Relaxed structures: Al

Hydrostatic pressure was applied to Al. The atoms and the lattice relaxed at each pressure.

Al (P63/mmc), relaxed in rSCAN (GPAW):
{"group": "P6_3/mmc", "cell": {"a": 2.822, "c": 9.315}, "sites": [["Al", "2a", 0, 0, 0], ["Al", "2c", "1/3", "2/3", 0.25]]}

Al (P63/mmc), relaxed in optB88-vdW (CP2K):
{"group": "P6_3/mmc", "cell": {"a": 2.851, "c": 9.512}, "sites": [["Al", "2a", 0, 0, 0], ["Al", "2c", "1/3", "2/3", 0.25]]}

Al (P63/mmc), at 1.5 GPa, relaxed in r2SCAN (VASP):
{"group": "P6_3/mmc", "cell": {"a": 2.811, "c": 9.156}, "sites": [["Al", "2a", 0, 0, 0], ["Al", "2c", "1/3", "2/3", 0.25]]}

Al (P63/mmc), at 1.5 GPa, relaxed in PBEsol (GPAW):
{"group": "P6_3/mmc", "cell": {"a": 2.816, "c": 9.332}, "sites": [["Al", "2a", 0, 0, 0], ["Al", "2c", "1/3", "2/3", 0.25]]}

Al (P63/mmc), at 1.5 GPa, relaxed in LDA (VASP):
{"group": "P6_3/mmc", "cell": {"a": 2.796, "c": 9.275}, "sites": [["Al", "2a", 0, 0, 0], ["Al", "2c", "1/3", "2/3", 0.25]]}

Al (P63/mmc), at 1.5 GPa, relaxed in rSCAN (GPAW):
{"group": "P6_3/mmc", "cell": {"a": 2.809, "c": 9.249}, "sites": [["Al", "2a", 0, 0, 0], ["Al", "2c", "1/3", "2/3", 0.25]]}

Al (P63/mmc), at 1.5 GPa, relaxed in optB88-vdW (CP2K):
{"group": "P6_3/mmc", "cell": {"a": 2.832, "c": 9.436}, "sites": [["Al", "2a", 0, 0, 0], ["Al", "2c", "1/3", "2/3", 0.25]]}

Al (P63/mmc), at 3 GPa, relaxed in r2SCAN (VASP):
{"group": "P6_3/mmc", "cell": {"a": 2.797, "c": 9.111}, "sites": [["Al", "2a", 0, 0, 0], ["Al", "2c", "1/3", "2/3", 0.25]]}

Al (P63/mmc), at 3 GPa, relaxed in PBEsol (GPAW):
{"group": "P6_3/mmc", "cell": {"a": 2.802, "c": 9.27}, "sites": [["Al", "2a", 0, 0, 0], ["Al", "2c", "1/3", "2/3", 0.25]]}

Al (P63/mmc), at 3 GPa, relaxed in LDA (VASP):
{"group": "P6_3/mmc", "cell": {"a": 2.794, "c": 9.128}, "sites": [["Al", "2a", 0, 0, 0], ["Al", "2c", "1/3", "2/3", 0.25]]}

Al (P63/mmc), at 3 GPa, relaxed in rSCAN (GPAW):
{"group": "P6_3/mmc", "cell": {"a": 2.801, "c": 9.159}, "sites": [["Al", "2a", 0, 0, 0], ["Al", "2c", "1/3", "2/3", 0.25]]}

Al (P63/mmc), at 3 GPa, relaxed in optB88-vdW (CP2K):
{"group": "P6_3/mmc", "cell": {"a": 2.814, "c": 9.374}, "sites": [["Al", "2a", 0, 0, 0], ["Al", "2c", "1/3", "2/3", 0.25]]}

Al (P63/mmc), at 6 GPa, relaxed in r2SCAN (VASP):
{"group": "P6_3/mmc", "cell": {"a": 2.772, "c": 9.029}, "sites": [["Al", "2a", 0, 0, 0], ["Al", "2c", "1/3", "2/3", 0.25]]}

Al (P63/mmc), at 6 GPa, relaxed in PBEsol (GPAW):
{"group": "P6_3/mmc", "cell": {"a": 2.783, "c": 9.118}, "sites": [["Al", "2a", 0, 0, 0], ["Al", "2c", "1/3", "2/3", 0.25]]}

Al (P63/mmc), at 6 GPa, relaxed in LDA (VASP):
{"group": "P6_3/mmc", "cell": {"a": 2.769, "c": 9.028}, "sites": [["Al", "2a", 0, 0, 0], ["Al", "2c", "1/3", "2/3", 0.25]]}

Al (P63/mmc), at 6 GPa, relaxed in rSCAN (GPAW):
{"group": "P6_3/mmc", "cell": {"a": 2.774, "c": 9.074}, "sites": [["Al", "2a", 0, 0, 0], ["Al", "2c", "1/3", "2/3", 0.25]]}

Al (P63/mmc), at 6 GPa, relaxed in optB88-vdW (CP2K):
{"group": "P6_3/mmc", "cell": {"a": 2.783, "c": 9.253}, "sites": [["Al", "2a", 0, 0, 0], ["Al", "2c", "1/3", "2/3", 0.25]]}
